Relaxed structures: BiSbSTe2

Sheets with different numbers of (100) layers were taken from layered BiSbSTe2, stacked as in the bulk. Indices refer to the conventional cell of the ordered crystal (C2/m). On the hexagonal axes of the simpler crystal in which Sb and Bi aren't told apart, (100) is of the type {0001}. Each sheet stands free in vacuum, and its atoms and in-plane lattice relaxed.

A sheet of BiSbSTe2 (C2/m), 1 layer, relaxed in PBE+D3(BJ) (VASP):
10
Lattice="7.2448 0 0 0 4.1731 0 0 0 19.9287" pbc="T T F"
Te 4.759 0 6.462
Te 1.27 2.087 6.511
Sb 2.43 0 8.277
Bi 6.027 2.087 8.261
S 0 0 9.964
S 3.622 2.087 9.964
Sb 4.815 0 11.651
Bi 1.218 2.087 11.668
Te 5.974 2.087 13.418
Te 2.486 0 13.467

A sheet of BiSbSTe2 (C2/m), 2 layers, relaxed in PBE+D3(BJ) (VASP):
20
Lattice="7.2584 0 0 0 4.181 0 0 0 29.6483" pbc="T T F"
Te 4.764 0 6.443
Te 1.275 2.091 6.495
Bi 6.034 2.091 8.236
Sb 2.435 0 8.256
S 7.249 0 9.932
S 3.636 2.091 9.94
Sb 4.826 0 11.623
Bi 1.216 2.091 11.62
Te 2.478 0 13.417
Te 5.995 2.091 13.397
Te 3.583 2.091 16.232
Te 0.066 0 16.252
Bi 4.845 0 18.028
Sb 1.235 2.091 18.026
S 2.425 0 19.708
S 6.07 2.091 19.716
Bi 0.027 0 21.412
Sb 3.626 2.091 21.392
Te 4.786 0 23.153
Te 1.297 2.091 23.206
